Relaxed structures: Sc4TiN4

Films of Sc4TiN4 with (100) faces were cut to different thicknesses. Each has the bulk's composition, and bare surfaces. Indices refer to the conventional cell of the ordered crystal (I4/m). The in-plane lattice was held at the bulk's, and all atoms relaxed.

Sc4TiN4 (I4/m), relaxed in PBEsol:
{"group": "I4/m", "cell": {"a": 6.961, "c": 4.468}, "sites": [["N", "8h", 0.0955, 0.7104, 0], ["Sc", "8h", 0.1083, 0.6905, 0.5], ["Ti", "2a", 0, 0, 0]]}

The (100) surface of Sc4TiN4 (I4/m), 3.5 Å film, relaxed in r2SCAN:
9
Lattice="4.4992 0 0 0 7.0161 0 0 0 15.9299" pbc="T T F"
N 0 -0.001 6.513
Sc 2.25 7.015 6.454
Sc 0 1.497 7.964
N 2.25 1.525 7.964
Ti 2.25 3.508 7.965
Sc 0 5.519 7.966
N 2.25 5.491 7.965
N 0 0.001 9.417
Sc 2.25 0.001 9.476

The (100) surface of Sc4TiN4 (I4/m), 3.5 Å film, relaxed in PBEsol:
9
Lattice="4.4681 0 0 0 6.9611 0 0 0 15.9299" pbc="T T F"
N 0 0.001 6.515
Sc 2.234 0.001 6.463
Sc 0 1.482 7.966
N 2.234 1.522 7.966
Ti 2.234 3.481 7.965
N 2.234 5.439 7.964
Sc 0 5.479 7.964
N 0 6.96 9.415
Sc 2.234 6.96 9.467

The (100) surface of Sc4TiN4 (I4/m), 7.0 Å film, relaxed in r2SCAN:
18
Lattice="4.4992 0 0 0 7.0161 0 0 0 19.4105" pbc="T T F"
N 0 6.572 6.548
Sc 2.25 6.547 6.572
Sc 0 1.443 7.29
N 2.25 1.595 7.272
Ti 2.25 3.43 8.188
N 2.25 5.49 8.447
Sc 0 5.648 8.526
Sc 2.25 0.72 9.313
N 0 0.67 9.351
Sc 0 2.788 10.098
N 2.25 2.838 10.06
Sc 2.25 4.876 10.884
N 0 5.034 10.963
Ti 0 0.078 11.222
N 0 1.913 12.138
Sc 2.25 2.065 12.121
Sc 0 3.977 12.839
N 2.25 3.952 12.863

The (100) surface of Sc4TiN4 (I4/m), 7.0 Å film, relaxed in PBEsol:
18
Lattice="4.4681 0 0 0 6.9611 0 0 0 19.4105" pbc="T T F"
N 0 6.51 6.574
Sc 2.234 6.48 6.603
Sc 0 1.428 7.307
N 2.234 1.577 7.287
Ti 2.234 3.401 8.199
N 2.234 5.449 8.474
Sc 0 5.603 8.551
Sc 2.234 0.71 9.318
N 0 0.668 9.353
Sc 0 2.771 10.093
N 2.234 2.812 10.058
Sc 2.234 4.839 10.859
N 0 4.993 10.936
Ti 0 0.08 11.211
N 0 1.904 12.123
Sc 2.234 2.052 12.103
N 2.234 3.931 12.837
Sc 0 3.961 12.808

The (100) surface of Sc4TiN4 (I4/m), 10.4 Å film, relaxed in r2SCAN:
27
Lattice="4.4992 0 0 0 7.0161 0 0 0 22.891" pbc="T T F"
N 0 6.569 6.545
Sc 2.25 6.51 6.581
Sc 0 1.407 7.315
N 2.25 1.551 7.317
Ti 2.25 3.389 8.15
N 2.25 5.474 8.445
Sc 0 5.64 8.569
N 0 0.666 9.387
Sc 2.25 0.701 9.364
N 2.25 2.809 10.015
Sc 0 2.738 10.159
Sc 2.25 4.862 10.677
N 0 4.976 10.728
Ti 0 0 11.446
N 0 2.04 12.163
Sc 2.25 2.154 12.214
Sc 0 4.278 12.732
N 2.25 4.207 12.876
N 0 6.35 13.504
Sc 2.25 6.315 13.527
Sc 0 1.376 14.322
N 2.25 1.542 14.446
Ti 2.25 3.627 14.741
N 2.25 5.465 15.574
Sc 0 5.609 15.576
N 0 0.447 16.346
Sc 2.25 0.506 16.31

The (100) surface of Sc4TiN4 (I4/m), 10.4 Å film, relaxed in PBEsol:
27
Lattice="4.4681 0 0 0 6.9611 0 0 0 22.891" pbc="T T F"
N 0 6.512 6.579
Sc 2.234 6.453 6.618
Sc 0 1.399 7.347
N 2.234 1.539 7.343
Ti 2.234 3.367 8.179
N 2.234 5.436 8.475
Sc 0 5.599 8.592
N 0 0.661 9.401
Sc 2.234 0.692 9.377
N 2.234 2.787 10.029
Sc 0 2.719 10.164
Sc 2.234 4.827 10.687
N 0 4.945 10.735
Ti 0 0 11.446
N 0 2.016 12.156
Sc 2.234 2.134 12.204
Sc 0 4.242 12.727
N 2.234 4.174 12.862
N 0 6.3 13.49
Sc 2.234 6.269 13.514
Sc 0 1.363 14.299
N 2.234 1.525 14.416
Ti 2.234 3.594 14.712
N 2.234 5.422 15.548
Sc 0 5.562 15.544
N 0 0.449 16.312
Sc 2.234 0.508 16.273

The (100) surface of Sc4TiN4 (I4/m), 13.9 Å film, relaxed in r2SCAN:
36
Lattice="4.4992 0 0 0 7.0161 0 0 0 26.3716" pbc="T T F"
N 0 6.571 6.526
Sc 2.25 6.515 6.562
Sc 0 1.411 7.292
N 2.25 1.562 7.289
Ti 2.25 3.398 8.128
N 2.25 5.476 8.432
Sc 0 5.649 8.546
Sc 2.25 0.709 9.337
N 0 0.664 9.367
N 2.25 2.827 9.984
Sc 0 2.749 10.133
Sc 2.25 4.872 10.676
N 0 4.975 10.741
Ti 0 6.995 11.388
N 0 2.037 12.117
Sc 2.25 2.181 12.213
Sc 0 4.277 12.761
N 2.25 4.191 12.899
N 0 6.333 13.473
Sc 2.25 6.247 13.61
Sc 0 1.327 14.159
N 2.25 1.471 14.254
Ti 2.25 3.529 14.983
N 2.25 5.549 15.631
Sc 0 5.652 15.696
Sc 2.25 0.759 16.239
N 0 0.681 16.387
Sc 0 2.799 17.035
N 2.25 2.844 17.005
Sc 2.25 4.876 17.825
N 0 5.048 17.94
Ti 0 0.11 18.243
N 0 1.946 19.083
Sc 2.25 2.098 19.08
Sc 0 4.009 19.809
N 2.25 3.953 19.845

The (100) surface of Sc4TiN4 (I4/m), 13.9 Å film, relaxed in PBEsol:
36
Lattice="4.4681 0 0 0 6.9611 0 0 0 26.3716" pbc="T T F"
N 0 6.513 6.576
Sc 2.234 6.458 6.615
Sc 0 1.402 7.34
N 2.234 1.549 7.329
Ti 2.234 3.375 8.169
N 2.234 5.439 8.478
Sc 0 5.605 8.585
N 0 0.659 9.397
Sc 2.234 0.7 9.364
N 2.234 2.805 10.013
Sc 0 2.73 10.152
Sc 2.234 4.836 10.7
N 0 4.941 10.761
Ti 0 6.943 11.407
N 0 2.016 12.123
Sc 2.234 2.161 12.215
Sc 0 4.24 12.766
N 2.234 4.157 12.901
N 0 6.285 13.47
Sc 2.234 6.202 13.606
Sc 0 1.32 14.157
N 2.234 1.464 14.248
Ti 2.234 3.498 14.964
N 2.234 5.501 15.61
Sc 0 5.605 15.671
Sc 2.234 0.75 16.22
N 0 0.676 16.359
Sc 0 2.78 17.007
N 2.234 2.822 16.974
Sc 2.234 4.836 17.787
N 0 5.003 17.894
Ti 0 0.105 18.203
N 0 1.932 19.043
Sc 2.234 2.079 19.032
N 2.234 3.929 19.796
Sc 0 3.983 19.757
